Monoclinic In2GaAlSb2As2 from first principles

This crystal was built from In2GaAlSb4 (Cm; itself made from InGaSb2 by substitution) by replacing 50% of the Sb by As in an ordered pattern.

How was it computed?
We optimised the atoms and lattice with plane-wave PBEsol in Quantum ESPRESSO, keeping the symmetry. We then ran r2SCAN (GPAW) on the result. For comparison we relaxed it with the machine-learned potential PET-OMAD-S.

Computing times, on virtual CPUs of a shared server
Method | k-points | One run
PBEsol (Quantum ESPRESSO) | 6×6×3 | 6.4 min on 8 CPUs
r2SCAN (GPAW) | 6×6×3 | not given
HSE03 (VASP) | 3×3×2 | not given
PET-OMAD-S | n/a | under 1 s on 1 CPU
One run is the wall time to compute the 8-atom cell from scratch, at fixed geometry with those k-points, plus any analysis of its bands, orbitals and charges, which differs between methods.

Where are the atoms?
data_In2GaAlSb2As2
_symmetry_space_group_name_H-M 'Cm'
_symmetry_Int_Tables_number 8
_cell_length_a 14.304
_cell_length_b 4.319
_cell_length_c 7.473
_cell_angle_alpha 90
_cell_angle_beta 100.04
_cell_angle_gamma 90
loop_
_atom_site_label
_atom_site_fract_x
_atom_site_fract_y
_atom_site_fract_z
Al1 0.5067 0 0.5156
Ga1 0.9927 0 0.9835
In1 0.7458 0 0.2648
In2 0.256 0 0.7379
Sb1 0.1788 0 0.053
Sb2 0.9448 0 0.3173
As1 0.6819 0 0.5691
As2 0.4434 0 0.8089

Al has 2 As at 2.47 to 2.51 and 2 Sb at 2.68 Å; Ga has 2 As at 2.56 and 2 Sb at 2.62 to 2.70 Å.

What does the calculation predict?
Property | Method and value
Band gap (eV) | PBEsol gives 0.00, r2SCAN gives 0.20
Formation energy (eV/atom) | PBEsol gives −0.151, PET-OMAD-S gives −0.155
Volume per atom (Å³) | PBEsol gives 28.41, PET-OMAD-S gives 28.44
Bulk modulus (GPa) | PET-OMAD-S gives 51

It has no band gap in PBEsol.

What is known of its stability?
At 0 K, PET-OMAD-S finds no imaginary vibration in a supercell of 64 atoms. Its PBEsol energy of mixing from In2GaAlSb4 and In2GaAlAs4 in the Cm structure is +17 meV/atom.